Relaxed structures from a DFT study of Se on N's site in Si2ON2 (Cmc21)

They can include metastable forms and reference structures, such as a clean host or a free molecule. Learned potentials proposed many of the starting structures, and made any amorphous part.

A periodic cell (N31O16SeSi32, charge -3), relaxed in DD-RSH-CAM:
80
Lattice="8.8846 -5.5009 0 -8.8846 -5.5009 0 0 -5.5009 -9.712" pbc="T T T"
Si -2.888 -12.968 -9.699
Si 2.947 -12.923 -9.677
Si -1.57 -10.215 -9.686
Si 1.602 -10.177 -9.686
O 4.524 -12.553 -9.551
Si 2.805 -7.371 -9.625
O -4.46 -12.658 -9.512
Si -7.37 -10.096 -9.513
O 0.006 -9.954 -9.487
N -2.498 -14.475 -8.966
N 6.963 -11.685 -8.95
N -1.976 -11.715 -8.926
N 2.034 -11.654 -8.913
N -6.196 -8.913 -8.948
N -2.464 -8.947 -8.936
N 2.447 -8.906 -8.903
N -6.948 -11.647 -8.776
Se 0.293 -14.843 -7.545
Si -1.544 -11.832 -7.265
Si -2.927 -9.099 -7.269
Si 6.061 -9.135 -7.278
Si -1.593 -6.391 -7.271
Si 1.633 -11.768 -7.244
Si 2.884 -9.039 -7.246
O 4.468 -9.306 -7.106
Si -6.109 -9.052 -7.125
O -0.119 -6.986 -7.086
Si 1.392 -6.316 -7.05
O 0.035 -11.877 -7.024
O -4.469 -9.365 -7.046
N -2.375 -13.139 -6.515
N 2.585 -12.924 -6.481
N -2.028 -10.357 -6.505
N 2.017 -10.281 -6.465
N -2.557 -7.609 -6.508
N 2.484 -7.6 -6.458
N -2.138 -4.97 -6.432
Si 1.689 -4.801 -5.287
Si -1.586 -10.199 -4.858
Si 6.099 -7.511 -4.856
Si -1.485 -4.773 -4.856
Si 1.59 -10.154 -4.81
Si -2.902 -7.45 -4.84
Si 2.916 -7.453 -4.818
Si -6.036 -7.414 -4.794
O -0.011 -9.909 -4.661
O 4.525 -7.32 -4.658
O 0.092 -4.588 -4.704
O -4.445 -7.15 -4.536
N -1.964 -11.707 -4.101
N -2.491 -8.959 -4.083
N 6.56 -8.976 -4.069
N -6.508 -8.883 -4.089
N -1.956 -6.24 -4.062
N 2.175 -6.125 -4.075
N 2.001 -11.622 -4.021
N 2.452 -8.914 -4.007
Si 1.663 -6.283 -2.463
Si 2.769 -3.514 -2.452
Si -2.936 -9.089 -2.427
Si -1.519 -6.376 -2.417
Si 7.304 -6.318 -2.431
Si -2.791 -3.608 -2.428
O 0.001 -11.981 -2.253
O 4.512 -9.3 -2.262
Si 2.903 -9.07 -2.346
O 0.069 -6.597 -2.27
Si -7.284 -6.236 -2.346
O -4.517 -9.225 -2.233
N -2.172 -10.406 -1.667
N 6.519 -7.634 -1.651
N -6.508 -7.558 -1.579
N -2.426 -7.62 -1.641
N 2.519 -7.541 -1.63
N -1.954 -4.886 -1.638
N 1.979 -4.805 -1.633
N 2.127 -10.336 -1.528
O -0.021 -9.943 -0.439
Si 7.331 -4.691 -0.048
Si -2.813 -1.934 -0.002

A periodic cell (N31O16SeSi32, charge -4, net moment 1 μB), relaxed in DD-RSH-CAM:
80
Lattice="8.8846 -5.5009 0 -8.8846 -5.5009 0 0 -5.5009 -9.712" pbc="T T T"
Si -2.909 -12.963 -9.685
Si 2.947 -12.948 -9.683
Si -1.569 -10.21 -9.675
Si 1.61 -10.192 -9.675
Si -2.801 -7.417 -9.699
O 4.527 -12.562 -9.559
Si -7.361 -10.107 -9.585
Si 2.781 -7.378 -9.649
O -4.479 -12.651 -9.504
O 0.01 -9.973 -9.482
N -2.511 -14.465 -8.956
N -6.195 -8.941 -8.995
N -7.035 -11.686 -8.903
N -1.99 -11.707 -8.915
N 2.04 -11.673 -8.92
N 6.977 -11.671 -8.939
N -2.439 -8.931 -8.927
N 2.455 -8.916 -8.912
Se 0.244 -14.905 -7.595
Si -1.534 -11.833 -7.258
Si -2.89 -9.081 -7.256
Si 6.06 -9.13 -7.264
Si -1.531 -6.363 -7.26
Si 1.656 -11.805 -7.248
Si 2.878 -9.016 -7.248
O 4.466 -9.296 -7.099
Si -6.107 -9.229 -7.147
O -0.061 -6.947 -7.092
Si 1.454 -6.174 -7.086
O 0.047 -11.9 -7.042
O -4.422 -9.337 -7.036
N -2.383 -13.126 -6.5
N 2.567 -12.997 -6.511
N -1.993 -10.35 -6.496
N 2.029 -10.293 -6.483
N -2.495 -7.6 -6.495
N 2.5 -7.565 -6.48
N -2.16 -4.968 -6.403
Si 1.598 -4.773 -5.216
Si -1.564 -10.196 -4.847
Si 1.615 -10.166 -4.827
Si -6.048 -7.465 -4.832
Si -2.898 -7.458 -4.841
Si 6.074 -7.485 -4.845
Si 2.895 -7.422 -4.837
Si -1.542 -4.761 -4.819
O 0.013 -9.915 -4.652
O -4.452 -7.196 -4.572
O 4.507 -7.25 -4.649
O 0.01 -4.555 -4.566
N -1.958 -11.7 -4.088
N 2.012 -11.644 -4.057
N -2.467 -8.958 -4.068
N 6.491 -8.959 -4.059
N -6.521 -8.889 -4.051
N 2.478 -8.915 -4.038
N -2.002 -6.234 -4.033
N 2.133 -6.136 -4.048
Si -2.921 -9.097 -2.409
Si 2.899 -9.061 -2.369
Si -1.54 -6.369 -2.4
Si -7.266 -6.26 -2.382
Si 1.644 -6.288 -2.446
Si 7.319 -6.308 -2.415
Si -2.803 -3.588 -2.408
Si 2.785 -3.528 -2.442
O 0.017 -11.998 -2.266
O -4.501 -9.261 -2.23
O 4.504 -9.275 -2.232
O 0.045 -6.594 -2.238
N -2.153 -10.402 -1.642
N 2.131 -10.346 -1.594
N -6.479 -7.569 -1.604
N -2.444 -7.615 -1.626
N 6.531 -7.623 -1.637
N 2.507 -7.546 -1.638
N -1.968 -4.874 -1.625
N 1.981 -4.812 -1.62
O -0.005 -9.881 -0.522
Si 7.381 -4.664 -0.007

A periodic cell (N31O16SeSi32, charge -5), relaxed in DD-RSH-CAM:
80
Lattice="8.8846 -5.5009 0 -8.8846 -5.5009 0 0 -5.5009 -9.712" pbc="T T T"
Si -2.924 -12.962 -9.67
Si 2.932 -12.978 -9.676
Si -1.573 -10.207 -9.662
Si 1.614 -10.201 -9.671
Si -7.335 -10.138 -9.675
Si 7.446 -10.145 -9.655
Si -2.802 -7.41 -9.682
Si 2.764 -7.386 -9.68
O 4.517 -12.585 -9.557
O -4.493 -12.641 -9.496
O 0.009 -9.977 -9.484
N -6.21 -8.983 -9.031
N 1.756 -6.232 -9.043
N -2.526 -14.461 -8.95
N -1.997 -11.705 -8.903
N 2.032 -11.686 -8.926
N 6.975 -11.668 -8.922
N -2.439 -8.93 -8.913
N 2.466 -8.924 -8.924
Se 0.17 -14.862 -7.624
Si 6.069 -9.131 -7.251
Si 2.883 -8.993 -7.252
Si -1.531 -11.835 -7.245
Si 1.669 -11.813 -7.245
Si -6.146 -9.428 -7.157
Si -2.902 -9.089 -7.242
Si -1.498 -6.363 -7.247
O 4.471 -9.296 -7.096
O -0.018 -6.897 -7.105
Si 1.54 -6.052 -7.137
O 0.049 -11.879 -7.034
O -4.426 -9.368 -7.028
N -2.395 -13.117 -6.483
N 2.572 -12.998 -6.53
N -1.991 -10.353 -6.481
N 2.027 -10.274 -6.501
N -2.471 -7.612 -6.483
N 2.526 -7.534 -6.499
N -2.176 -4.98 -6.38
Si 1.542 -4.727 -5.174
Si -6.05 -7.488 -4.87
Si 2.881 -7.392 -4.854
Si -1.552 -10.198 -4.835
Si 1.63 -10.166 -4.844
Si -2.893 -7.468 -4.834
Si 6.057 -7.468 -4.83
Si -1.568 -4.753 -4.798
O 0.025 -9.918 -4.646
O -4.449 -7.225 -4.578
O 4.496 -7.204 -4.63
O -0.037 -4.51 -4.474
N -1.953 -11.697 -4.068
N 2.023 -11.651 -4.087
N 2.493 -8.905 -4.064
N -2.447 -8.959 -4.048
N 6.451 -8.951 -4.05
N -6.528 -8.88 -4.031
N -2.016 -6.234 -4.015
N 2.109 -6.138 -4.027
Si -2.901 -9.112 -2.386
Si 2.9 -9.047 -2.396
Si -1.551 -6.366 -2.385
Si -7.245 -6.284 -2.417
Si 1.636 -6.29 -2.434
Si 7.337 -6.299 -2.392
Si -2.807 -3.574 -2.394
Si 2.805 -3.542 -2.446
O 0.035 -12.019 -2.277
O -4.483 -9.302 -2.231
O 4.502 -9.252 -2.217
O 0.032 -6.589 -2.211
N 2.145 -10.354 -1.662
N -2.122 -10.399 -1.608
N -6.433 -7.577 -1.639
N -2.456 -7.612 -1.613
N 2.496 -7.551 -1.638
N 6.542 -7.617 -1.62
N -1.981 -4.87 -1.612
N 1.983 -4.813 -1.615
O 0.023 -9.85 -0.576

A periodic cell (N31O16SeSi32, atomic moments summing to 0.5 μB), relaxed in r2SCAN:
80
Lattice="8.8846 -5.5009 0 -8.8846 -5.5009 0 0 -5.5009 -9.712" pbc="T T T"
Si -2.884 -12.924 -9.708
Si -1.604 -10.183 -9.677
Si 7.259 -10.175 -9.71
O -4.467 -12.574 -9.566
O -0.055 -15.344 -9.508
O 4.402 -12.628 -9.489
O -0.028 -9.838 -9.454
N 2.421 -14.416 -8.985
N -7.041 -11.68 -9.032
N 1.93 -11.651 -8.976
N 2.525 -8.939 -9.028
N -2.482 -14.406 -8.93
N -1.98 -11.691 -8.913
N 6.826 -11.66 -8.948
N -2.547 -8.945 -8.935
Si 3.079 -9.214 -7.428
Si 1.576 -11.768 -7.298
Si -6.12 -9.065 -7.309
Si -2.97 -9.113 -7.27
Si 6.088 -9.138 -7.258
Si -1.707 -6.365 -7.283
Si 1.404 -6.363 -7.325
Si -1.589 -11.838 -7.245
O 4.578 -9.787 -7.196
O -4.551 -9.457 -7.059
O -0.163 -6.743 -7.127
O 0.006 -12.049 -7.019
Se 3.648 -7.1 -6.802
N 2.496 -13.021 -6.56
N -7.137 -10.257 -6.597
N 1.996 -10.234 -6.567
N -2.029 -10.343 -6.498
N -2.635 -7.593 -6.519
N -1.891 -4.854 -6.489
N -2.392 -13.153 -6.439
Si -1.546 -10.164 -4.852
Si 1.601 -10.092 -4.895
Si -6.052 -7.395 -4.877
Si 1.557 -4.68 -4.896
Si -2.926 -7.454 -4.833
Si 6.144 -7.461 -4.751
Si -1.551 -4.741 -4.82
O 0.023 -9.744 -4.694
Si 3.113 -7.345 -4.652
O -4.486 -7.101 -4.556
O 0.006 -4.449 -4.5
O 4.645 -7.094 -4.153
N -1.791 -11.697 -4.09
N 1.912 -11.629 -4.143
N -2.521 -8.965 -4.093
N 6.443 -8.993 -4.053
N -6.427 -8.914 -4.148
N 2.567 -8.891 -4.119
N -1.978 -6.234 -4.083
N 2.03 -6.153 -4.099
Si -7.323 -6.295 -2.462
Si 2.834 -3.56 -2.471
Si -2.903 -9.101 -2.425
Si 2.88 -9.065 -2.423
Si -1.588 -6.363 -2.416
Si 1.558 -6.309 -2.447
Si 7.331 -6.335 -2.394
Si -2.86 -3.609 -2.395
O -4.484 -9.402 -2.208
O -0.004 -6.67 -2.222
O 0.013 -12.132 -2.12
O 4.443 -9.407 -2.15
N -2 -10.343 -1.663
N 1.917 -10.284 -1.714
N -2.492 -7.607 -1.658
N 6.418 -7.599 -1.653
N -6.401 -7.546 -1.729
N 2.487 -7.547 -1.693
N 1.895 -4.792 -1.705
N -1.966 -4.866 -1.635
Si 2.827 -1.888 -0.052
Si 2.829 -7.416 -0.015
Si -7.37 -4.663 -0.043
Si 1.537 -4.653 -0.035
Si -2.909 -1.936 -0.001

A periodic cell (N31O16SeSi32, charge -2, atomic moments summing to 0.5 μB), relaxed in r2SCAN:
80
Lattice="8.8846 -5.5009 0 -8.8846 -5.5009 0 0 -5.5009 -9.712" pbc="T T T"
Si -1.572 -10.224 -9.68
Si 7.258 -10.184 -9.702
Si 1.614 -10.122 -9.674
Si -2.868 -7.461 -9.686
Si 2.814 -7.385 -9.697
O -0.071 -15.257 -9.521
O 0.002 -9.875 -9.473
O 4.45 -12.616 -9.446
N -7.093 -11.654 -9.052
N 2.452 -14.397 -8.971
N -2.566 -14.458 -8.935
N -1.975 -11.734 -8.934
N 6.948 -11.712 -8.944
N 1.966 -11.646 -8.948
N -2.51 -8.979 -8.931
N 2.491 -8.864 -8.851
Si -1.62 -11.889 -7.254
Si 1.554 -11.746 -7.276
Si -2.906 -9.089 -7.259
Si -6.093 -8.993 -7.286
Si -1.508 -6.371 -7.273
Si 1.668 -6.284 -7.284
Si 6.006 -9.167 -7.245
O -0.025 -12.102 -7.076
Se -4.877 -11.996 -7.138
Si 2.942 -8.923 -7.069
O 0.053 -6.673 -7.063
O 4.475 -9.635 -7.022
O -4.496 -9.137 -6.988
N -7.121 -10.152 -6.578
N 2.449 -12.99 -6.52
N -2.046 -10.381 -6.507
N 1.89 -10.266 -6.508
N -2.426 -7.61 -6.506
N -1.887 -4.875 -6.507
N 6.503 -7.706 -6.44
Si 2.922 -7.545 -5.129
Si -6.034 -7.389 -4.86
Si -2.871 -7.45 -4.856
Si 1.603 -4.682 -4.88
Si -1.646 -10.236 -4.844
Si 1.518 -10.159 -4.844
Si 6.011 -7.545 -4.794
Si -1.518 -4.739 -4.832
O -0.081 -9.929 -4.601
O -4.442 -7.082 -4.637
O 0.034 -4.427 -4.508
O 4.456 -7.413 -4.406
N 2.076 -6.185 -4.185
N -2.019 -11.732 -4.073
N 1.926 -11.672 -4.081
N -2.548 -8.975 -4.1
N -6.39 -8.908 -4.114
N 2.358 -8.909 -4.068
N -1.925 -6.244 -4.083
N 6.468 -9.023 -4.04
Si 2.846 -9.057 -2.459
Si 1.672 -6.315 -2.508
Si -2.882 -9.095 -2.423
Si -1.504 -6.375 -2.422
Si 7.25 -6.368 -2.41
Si -7.356 -6.3 -2.415
Si -2.883 -3.656 -2.402
Si 2.835 -3.535 -2.432
O 0.084 -6.627 -2.252
O -0.053 -12.114 -2.196
O 4.418 -9.463 -2.209
O -4.465 -9.299 -2.178
N 1.9 -10.279 -1.685
N -6.509 -7.578 -1.659
N -2.36 -7.646 -1.658
N 2.547 -7.543 -1.676
N 1.986 -4.812 -1.661
N -2.048 -10.381 -1.648
N 6.384 -7.643 -1.641
N -1.958 -4.894 -1.635
O -4.463 -7.088 -0.13
Si -2.893 -7.453 -0.026
Si 2.865 -7.395 -0.002
Si -7.38 -4.631 -0.025
